Relaxed structures: PbTiO3

In PbTiO3, a fraction x of the Pb atoms was replaced by Sn. Every composition used one cell of 10 atoms with 2 of these sites, and the atoms and the lattice relaxed.

SnPbTi2O6 (I4mm), relaxed in HSE06 (VASP):
{"group": "I4mm", "cell": {"a": 5.373, "c": 9.366}, "sites": [["O", "4b", 0, 0.5, 0.4245], ["O", "8c", 0.2465, 0.2465, 0.1829], ["Pb", "2a", 0, 0, 0.5157], ["Sn", "2a", 0, 0, 0.038], ["Ti", "4b", 0, 0.5, 0.2423]]}

SnPbTi2O6 (I4mm), relaxed in PBEsol (VASP):
{"group": "I4mm", "cell": {"a": 5.402, "c": 8.867}, "sites": [["O", "4b", 0, 0.5, 0.4352], ["O", "8c", 0.2464, 0.2464, 0.1842], ["Pb", "2a", 0, 0, 0.5068], ["Sn", "2a", 0, 0, 0.0271], ["Ti", "4b", 0, 0.5, 0.2389]]}

SnPbTi2O6 (I4mm), relaxed in PBEsol+U (Quantum ESPRESSO) (doubtful: it relaxed to a cell whose proportions differ from the given one's by over 8%):
{"group": "I4mm", "cell": {"a": 5.451, "c": 8.619}, "sites": [["O", "4b", 0, 0.5, 0.4398], ["O", "8c", 0.2459, 0.2459, 0.185], ["Pb", "2a", 0, 0, 0.5039], ["Sn", "2a", 0, 0, 0.0235], ["Ti", "4b", 0, 0.5, 0.2359]]}

SnTiO3 (P4mm), relaxed in HSE06 (VASP):
{"group": "P4mm", "cell": {"a": 3.791, "c": 4.66}, "sites": [["O", "1b", 0.5, 0.5, 0.85], ["O", "2c", 0, 0.5, 0.3592], ["Sn", "1a", 0, 0, 0.0643], ["Ti", "1b", 0.5, 0.5, 0.4862]]}
